Relaxed structures: Nb5CN4

One point defect at a time was put into Nb5CN4: Nb vacancy (next to 1 C and 5 N); Nb vacancy (next to 2 C and 4 N). The perfect cell has 30 atoms. Its lattice was held, and the atoms relaxed.

A neutral Nb vacancy (next to 1 C and 5 N) in Nb5CN4 (I4/m), 30-atom cell, relaxed in PBE (VASP):
29
Lattice="-7.0331 0 0 0 -7.0331 0 -3.5166 3.5166 6.616" pbc="T T T"
Nb -5.509 -2.709 0.024
Nb -6.961 -0.031 0.047
Nb -4.297 -5.649 0.107
Nb -2.844 -1.449 0.125
N -4.873 -0.679 0.075
N -4.212 -5.554 2.205
Nb -6.379 -5.068 2.205
N -1.38 -4.195 2.205
Nb -3.51 -3.441 2.205
N -5.623 -2.9 2.205
Nb -7.686 -1.983 2.205
N -2.826 -1.363 2.205
C -6.98 -0.04 2.205
Nb -2.097 0.728 2.205
Nb -2.844 -1.449 4.286
N -4.873 -0.679 4.335
Nb -4.297 1.384 4.304
C -3.528 -3.539 4.427
Nb -5.509 -2.709 4.386
N -7.723 -2.134 4.427
Nb -6.961 -0.031 4.364
N -9.157 0.675 4.422
N -6.36 2.141 4.429
Nb -8.53 -4.224 4.464
N -5.641 -2.842 6.605
N -9.877 -1.375 6.598
Nb -5.014 -0.707 6.563
C -7.045 -0.022 6.6
N -4.207 1.383 6.6

A neutral Nb vacancy (next to 2 C and 4 N) in Nb5CN4 (I4/m), 30-atom cell, relaxed in PBE (VASP):
{"group": "I4/m", "cell": {"a": 7.033, "c": 13.232}, "sites": [["C", "2b", 0, 0, 0.5], ["C", "4e", 0, 0, 0.1479], ["N", "8h", 0.0933, 0.3207, 0], ["N", "16i", 0.1009, 0.3014, 0.3305], ["Nb", "4e", 0, 0, 0.3252], ["Nb", "8h", 0.1153, 0.2854, 0.5], ["Nb", "16i", 0.0947, 0.2824, 0.1595]]}
